Relaxed structures: NbWMo2

One point defect at a time was put into NbWMo2: Nb vacancy; Mo-on-Nb antisite. The perfect cell has 32 atoms. Its lattice was held, and the atoms relaxed.

NbWMo2 (P4/mmm), relaxed in r2SCAN+SOC:
{"group": "P4/mmm", "cell": {"a": 4.509, "c": 3.187}, "sites": [["Mo", "2e", 0, 0.5, 0.5], ["Nb", "1a", 0, 0, 0], ["W", "1c", 0.5, 0.5, 0]]}

A neutral Nb vacancy in NbWMo2 (P4/mmm), 32-atom cell, relaxed in r2SCAN:
{"group": "I4/mmm", "cell": {"a": 9.017, "c": 12.745}, "sites": [["Mo", "16n", 0, 0.2468, 0.1228], ["Mo", "16n", 0, 0.2506, 0.3741], ["Nb", "2b", 0, 0, 0.5], ["Nb", "4c", 0, 0.5, 0], ["Nb", "4d", 0, 0.5, 0.25], ["Nb", "4e", 0, 0, 0.2483], ["W", "8f", 0.25, 0.25, 0.25], ["W", "8h", 0.2485, 0.2485, 0]]}

A neutral Nb vacancy in NbWMo2 (P4/mmm), 32-atom cell, relaxed in PBEsol:
{"group": "I4/mmm", "cell": {"a": 8.957, "c": 12.662}, "sites": [["Mo", "16n", 0, 0.247, 0.1229], ["Mo", "16n", 0, 0.2503, 0.3743], ["Nb", "2b", 0, 0, 0.5], ["Nb", "4c", 0, 0.5, 0], ["Nb", "4d", 0, 0.5, 0.25], ["Nb", "4e", 0, 0, 0.2482], ["W", "8f", 0.25, 0.25, 0.25], ["W", "8h", 0.2485, 0.2485, 0]]}

A neutral Nb vacancy in NbWMo2 (P4/mmm), 32-atom cell, relaxed in r2SCAN+SOC:
{"group": "I4/mmm", "cell": {"a": 9.018, "c": 12.749}, "sites": [["Mo", "16n", 0, 0.2468, 0.1228], ["Mo", "16n", 0, 0.2505, 0.3742], ["Nb", "2b", 0, 0, 0.5], ["Nb", "4c", 0, 0.5, 0], ["Nb", "4d", 0, 0.5, 0.25], ["Nb", "4e", 0, 0, 0.2483], ["W", "8f", 0.25, 0.25, 0.25], ["W", "8h", 0.2486, 0.2486, 0]]}

A neutral Mo-on-Nb antisite in NbWMo2 (P4/mmm), 32-atom cell, relaxed in r2SCAN:
{"group": "I4/mmm", "cell": {"a": 9.017, "c": 12.745}, "sites": [["Mo", "2a", 0, 0, 0], ["Mo", "16n", 0, 0.2482, 0.1242], ["Mo", "16n", 0, 0.2505, 0.3748], ["Nb", "2b", 0, 0, 0.5], ["Nb", "4c", 0, 0.5, 0], ["Nb", "4d", 0, 0.5, 0.25], ["Nb", "4e", 0, 0, 0.2497], ["W", "8f", 0.25, 0.25, 0.25], ["W", "8h", 0.2497, 0.2497, 0]]}

A neutral Mo-on-Nb antisite in NbWMo2 (P4/mmm), 32-atom cell, relaxed in PBEsol:
{"group": "I4/mmm", "cell": {"a": 8.957, "c": 12.662}, "sites": [["Mo", "2a", 0, 0, 0], ["Mo", "16n", 0, 0.2483, 0.1242], ["Mo", "16n", 0, 0.2505, 0.3748], ["Nb", "2b", 0, 0, 0.5], ["Nb", "4c", 0, 0.5, 0], ["Nb", "4d", 0, 0.5, 0.25], ["Nb", "4e", 0, 0, 0.2496], ["W", "8f", 0.25, 0.25, 0.25], ["W", "8h", 0.2497, 0.2497, 0]]}

A neutral Mo-on-Nb antisite in NbWMo2 (P4/mmm), 32-atom cell, relaxed in r2SCAN+SOC:
{"group": "I4/mmm", "cell": {"a": 9.018, "c": 12.749}, "sites": [["Mo", "2a", 0, 0, 0], ["Mo", "16n", 0, 0.2482, 0.1242], ["Mo", "16n", 0, 0.2505, 0.3748], ["Nb", "2b", 0, 0, 0.5], ["Nb", "4c", 0, 0.5, 0], ["Nb", "4d", 0, 0.5, 0.25], ["Nb", "4e", 0, 0, 0.2497], ["W", "8f", 0.25, 0.25, 0.25], ["W", "8h", 0.2497, 0.2497, 0]]}
